Relaxed structures: Y3PdAl5

Films of Y3PdAl5 with (10-10) faces were cut to different thicknesses. Each has the bulk's composition, and bare surfaces. Indices refer to the conventional cell of the ordered crystal (P-62m). The in-plane lattice was held at the bulk's, and all atoms relaxed.

Y3PdAl5 (P-62m), relaxed in PBEsol:
{"group": "P-62m", "cell": {"a": 6.955, "c": 4.33}, "sites": [["Al", "2d", "1/3", "2/3", 0.5], ["Al", "3g", 0, 0.2337, 0.5], ["Pd", "1a", 0, 0, 0], ["Y", "3f", 0, 0.5853, 0]]}

Y3PdAl5 (P-62m), relaxed in r2SCAN+SOC:
{"group": "P-62m", "cell": {"a": 6.993, "c": 4.381}, "sites": [["Al", "2d", "1/3", "2/3", 0.5], ["Al", "3g", 0, 0.2331, 0.5], ["Pd", "1a", 0, 0, 0], ["Y", "3f", 0, 0.585, 0]]}

The (10-10) surface of Y3PdAl5 (P-62m), 6.0 Å film, relaxed in r2SCAN:
9
Lattice="6.9926 0 0 0 4.3819 0 0 0 17.9929" pbc="T T F"
Y 4.833 0 6.556
Al 0.023 2.191 6.898
Al 2.713 2.191 7.637
Y 0.64 0 8.996
Pd 3.535 0 8.996
Al 5.163 2.191 8.996
Al 2.713 2.191 10.356
Al 0.023 2.191 11.095
Y 4.833 0 11.437

The (10-10) surface of Y3PdAl5 (P-62m), 6.0 Å film, relaxed in PBEsol:
9
Lattice="6.9551 0 0 0 4.3304 0 0 0 17.9929" pbc="T T F"
Y 4.806 0 6.571
Al 0.023 2.165 6.897
Al 2.694 2.165 7.636
Y 0.634 0 8.996
Pd 3.517 0 8.996
Al 5.147 2.165 8.996
Al 2.694 2.165 10.357
Al 0.023 2.165 11.096
Y 4.806 0 11.422

The (10-10) surface of Y3PdAl5 (P-62m), 6.0 Å film, relaxed in r2SCAN+SOC:
9
Lattice="6.9925 0 0 0 4.3812 0 0 0 17.9929" pbc="T T F"
Y 4.833 0 6.556
Al 0.023 2.191 6.897
Al 2.712 2.191 7.637
Y 0.64 0 8.996
Pd 3.535 0 8.996
Al 5.163 2.191 8.996
Al 2.712 2.191 10.356
Al 0.023 2.191 11.096
Y 4.833 0 11.437

The (10-10) surface of Y3PdAl5 (P-62m), 12.1 Å film, relaxed in r2SCAN:
18
Lattice="6.9926 0 0 0 4.3819 0 0 0 24.0187" pbc="T T F"
Y 4.797 0 6.58
Al 6.968 2.191 6.813
Al 2.673 2.191 7.675
Y 0.612 0 8.888
Al 5.154 2.191 8.966
Pd 3.509 0 9.08
Al 2.718 2.191 10.423
Al 0.04 2.191 10.97
Y 4.996 0 11.519
Y 1.499 0 12.499
Al 3.536 2.191 13.049
Al 6.215 2.191 13.595
Pd 0.013 0 14.939
Y 4.108 0 15.13
Al 1.658 2.191 15.053
Al 6.17 2.191 16.343
Al 3.472 2.191 17.205
Y 1.3 0 17.438

The (10-10) surface of Y3PdAl5 (P-62m), 12.1 Å film, relaxed in PBEsol:
18
Lattice="6.9551 0 0 0 4.3304 0 0 0 24.0187" pbc="T T F"
Y 4.761 0 6.619
Al 6.935 2.165 6.834
Al 2.658 2.165 7.685
Y 0.61 0 8.904
Al 5.13 2.165 8.983
Pd 3.491 0 9.102
Al 2.702 2.165 10.437
Al 0.041 2.165 10.973
Y 4.971 0 11.525
Y 1.494 0 12.493
Al 3.519 2.165 13.046
Al 6.179 2.165 13.582
Pd 0.013 0 14.917
Al 1.653 2.165 15.036
Y 4.087 0 15.115
Al 6.135 2.165 16.334
Al 3.457 2.165 17.184
Y 1.284 0 17.4

The (10-10) surface of Y3PdAl5 (P-62m), 12.1 Å film, relaxed in r2SCAN+SOC:
18
Lattice="6.9925 0 0 0 4.3812 0 0 0 24.0187" pbc="T T F"
Y 4.796 0 6.58
Al 6.968 2.191 6.813
Al 2.673 2.191 7.675
Y 0.612 0 8.888
Al 5.154 2.191 8.965
Pd 3.509 0 9.08
Al 2.719 2.191 10.423
Al 0.04 2.191 10.97
Y 4.996 0 11.52
Y 1.5 0 12.499
Al 3.536 2.191 13.049
Al 6.215 2.191 13.595
Pd 0.013 0 14.939
Y 4.108 0 15.131
Al 1.658 2.191 15.053
Al 6.17 2.191 16.344
Al 3.472 2.191 17.206
Y 1.3 0 17.438

The (10-10) surface of Y3PdAl5 (P-62m), 18.1 Å film, relaxed in r2SCAN:
27
Lattice="6.9926 0 0 0 4.3819 0 0 0 30.0444" pbc="T T F"
Y 4.773 0 6.553
Al 6.953 2.191 6.802
Al 2.667 2.191 7.636
Y 0.601 0 8.871
Al 5.145 2.191 8.945
Pd 3.492 0 9.063
Al 2.701 2.191 10.394
Al 0.024 2.191 10.958
Y 4.99 0 11.491
Y 1.47 0 12.492
Al 3.521 2.191 13.011
Al 6.212 2.191 13.606
Pd 0.034 0 15.022
Y 4.123 0 15.022
Al 1.653 2.191 15.022
Al 6.212 2.191 16.438
Al 3.521 2.191 17.034
Y 1.47 0 17.552
Y 4.99 0 18.554
Al 0.024 2.191 19.086
Al 2.701 2.191 19.651
Pd 3.492 0 20.981
Al 5.145 2.191 21.1
Y 0.601 0 21.174
Al 2.667 2.191 22.409
Al 6.953 2.191 23.242
Y 4.773 0 23.491

The (10-10) surface of Y3PdAl5 (P-62m), 18.1 Å film, relaxed in PBEsol:
27
Lattice="6.9551 0 0 0 4.3304 0 0 0 30.0444" pbc="T T F"
Y 4.742 0 6.607
Al 6.919 2.165 6.839
Al 2.649 2.165 7.665
Y 0.597 0 8.905
Al 5.121 2.165 8.979
Pd 3.475 0 9.098
Al 2.683 2.165 10.425
Al 0.025 2.165 10.978
Y 4.965 0 11.51
Y 1.462 0 12.508
Al 3.502 2.165 13.021
Al 6.178 2.165 13.609
Pd 0.032 0 15.022
Y 4.102 0 15.022
Al 1.648 2.165 15.022
Al 6.178 2.165 16.436
Al 3.502 2.165 17.023
Y 1.462 0 17.536
Y 4.965 0 18.534
Al 0.025 2.165 19.066
Al 2.683 2.165 19.62
Pd 3.475 0 20.947
Y 0.597 0 21.139
Al 5.121 2.165 21.065
Al 2.649 2.165 22.38
Al 6.919 2.165 23.205
Y 4.742 0 23.437

The (10-10) surface of Y3PdAl5 (P-62m), 18.1 Å film, relaxed in r2SCAN+SOC:
27
Lattice="6.9925 0 0 0 4.3812 0 0 0 30.0444" pbc="T T F"
Y 4.772 0 6.553
Al 6.952 2.191 6.802
Al 2.667 2.191 7.635
Y 0.601 0 8.87
Al 5.144 2.191 8.945
Pd 3.492 0 9.063
Al 2.701 2.191 10.394
Al 0.024 2.191 10.958
Y 4.99 0 11.491
Y 1.47 0 12.492
Al 3.521 2.191 13.011
Al 6.212 2.191 13.606
Pd 0.034 0 15.022
Y 4.123 0 15.022
Al 1.653 2.191 15.022
Al 6.212 2.191 16.438
Al 3.521 2.191 17.034
Y 1.47 0 17.552
Y 4.99 0 18.554
Al 0.024 2.191 19.086
Al 2.701 2.191 19.651
Pd 3.492 0 20.981
Al 5.144 2.191 21.1
Y 0.601 0 21.174
Al 2.667 2.191 22.409
Al 6.952 2.191 23.243
Y 4.772 0 23.491
